Relaxed structures: GdCrO4

The outermost plane of O on both faces of a (110) film of GdCrO4 was replaced by S or Se. The film has 24 atoms in its cell. They relaxed, at the in-plane lattice that an earlier step gave it.

A (110) film of GdCrO4, about 10 Å thick, spin-polarized, relaxed in PBEsol:
24
Lattice="5.9531 0 0 -2.6659 5.3228 0 0 0 22.4377" pbc="T T F"
O 1.28 0.595 6.45
O 2.007 4.728 6.45
Cr 0 0 7.317
Gd 1.644 2.661 7.588
O -0.306 1.396 8.25
O 3.593 3.926 8.25
O 2.764 1.445 9.029
O 0.523 3.878 9.029
Cr 2.977 0 9.957
Gd -1.333 2.661 9.972
O 4.335 0.458 10.872
O -1.048 4.865 10.872
O 0.285 2.203 11.565
O 3.002 3.119 11.565
Gd 0 0 12.466
Cr 1.644 2.661 12.481
O 1.856 1.217 13.409
O 1.431 4.106 13.409
O 4.926 1.265 14.188
O -1.639 4.058 14.188
Gd 2.977 0 14.849
Cr -1.333 2.661 15.121
O 3.34 2.067 15.987
O -0.053 3.256 15.987

A (110) film of GdCrO4, about 10 Å thick, with S for the outermost O, spin-polarized, relaxed in PBEsol:
24
Lattice="5.9531 0 0 -2.6659 5.3228 0 0 0 22.5395" pbc="T T F"
S 1.584 0.428 6.041
S 1.703 4.894 6.041
Cr 0 0 7.303
Gd 1.644 2.661 7.69
O -0.235 1.421 8.22
O 3.522 3.902 8.22
O 2.788 1.438 9.121
O 0.499 3.884 9.121
Cr 2.977 0 10.049
Gd -1.333 2.661 9.987
O 4.355 0.45 10.935
O -1.068 4.873 10.935
O 0.265 2.212 11.604
O 3.022 3.111 11.604
Cr 1.644 2.661 12.491
Gd 0 0 12.552
O 1.832 1.223 13.418
O 1.455 4.1 13.418
O 4.855 1.241 14.319
O -1.568 4.082 14.319
Gd 2.977 0 14.849
Cr -1.333 2.661 15.237
S 3.036 2.233 16.499
S 0.251 3.09 16.499

A (110) film of GdCrO4, about 10 Å thick, with Se for the outermost O, spin-polarized, relaxed in PBEsol:
24
Lattice="5.9531 0 0 -2.6659 5.3228 0 0 0 22.5395" pbc="T T F"
Se 1.624 0.431 5.856
Se 1.663 4.892 5.856
Cr 0 0 7.303
Gd 1.644 2.661 7.71
O -0.24 1.437 8.199
O 3.527 3.886 8.199
O 2.783 1.432 9.131
O 0.504 3.891 9.131
Gd -1.333 2.661 9.974
Cr 2.977 0 10.065
O 4.357 0.451 10.944
O -1.07 4.872 10.944
O 0.263 2.211 11.595
O 3.024 3.112 11.595
Cr 1.644 2.661 12.475
Gd 0 0 12.565
O 1.837 1.23 13.408
O 1.45 4.093 13.408
O 4.86 1.225 14.34
O -1.573 4.098 14.34
Gd 2.977 0 14.829
Cr -1.333 2.661 15.236
Se 2.996 2.231 16.683
Se 0.291 3.092 16.683
